Crystal record: Y4MnCuTi2O12 (P-1)

This crystal was derived from Y2MnTiO6 (P21/m; itself made from LaMnO3 by substitution) by replacing 50% of the Mn by Cu in an ordered pattern.

Structure relaxed by PBE in the program VASP. Relaxed separately: the machine-learned potential PET-OMat-S.

Computing times, on virtual CPUs of a shared server
Method | k-points | One run
PBE (VASP) | 6×4×5 | 11 min on 16 CPUs
PET-OMat-S | n/a | under 1 s on 1 CPU
One run is the wall time to compute the 20-atom cell from scratch, at fixed geometry with those k-points, plus any analysis of its bands, orbitals and charges, which differs between methods.

The formation energy's elemental references include antiferromagnetic fcc Mn. The spins were started parallel, and another order may lie lower.

Triclinic, P-1 (No. 2), with a = 5.333 Å, b = 5.765 Å, c = 7.607 Å, α = 90.1°, β = 91.1°, γ = 92.2°
O 2i (0.381, 0.455, 0.246), 2i (0.126, 0.960, 0.234), 2i (0.310, 0.200, 0.935), 2i (0.202, 0.665, 0.554), 2i (0.331, 0.201, 0.556), 2i (0.791, 0.324, 0.067)
Ti 1e (1/2, 1/2, 0), 1h (1/2, 1/2, 1/2)
Cu 1b (0, 0, 1/2)
Mn 1a (0, 0, 0)
Y 2i (0.528, 0.070, 0.258), 2i (0.014, 0.412, 0.740)

Y has 8 O at 2.22 to 2.82 Å; Ti has 6 O at 1.93 to 2.03 Å; Mn has 6 O at 1.91 to 2.27 Å.

Property | PBE | PET-OMat-S
Band gap (eV) | 0.04 | n/a
Formation energy (eV/atom) | −2.948 | n/a
Spin moment per atom (μB) | 0.20 | n/a
Volume per atom (Å³) | 11.68 | 11.80
Bulk modulus (GPa) | n/a | 154

The PBE gap is so narrow that the bands may be crossed or inverted.

At 0 K, PET-OMat-S finds no imaginary vibration in a supercell of 80 atoms. Its PBE energy of mixing from Y2MnTiO6 and Y2CuTiO6 in the P21/m structure is −32 meV/atom.